Relaxed structures: BaPbZr2O6

In BaPbZr2O6, every Zr atom was replaced by Ti, Sn or Hf. Each began in the structure of BaPbZr2O6, and the atoms and the lattice relaxed within its symmetry.

BaPbTi2O6 (Pmm2), held on the lattice of BaPbZr2O6, relaxed in PBEsol (VASP):
{"group": "Pmm2", "cell": {"a": 4.171, "b": 8.333, "c": 4.203}, "sites": [["Ba", "1b", 0, 0.5, 0.9468], ["O", "1c", 0.5, 0, 0.5051], ["O", "1d", 0.5, 0.5, 0.482], ["O", "2g", 0, 0.2484, 0.4935], ["O", "2h", 0.5, 0.2592, 0.0122], ["Pb", "1a", 0, 0, 0.819], ["Ti", "2h", 0.5, 0.253, 0.4277]]}
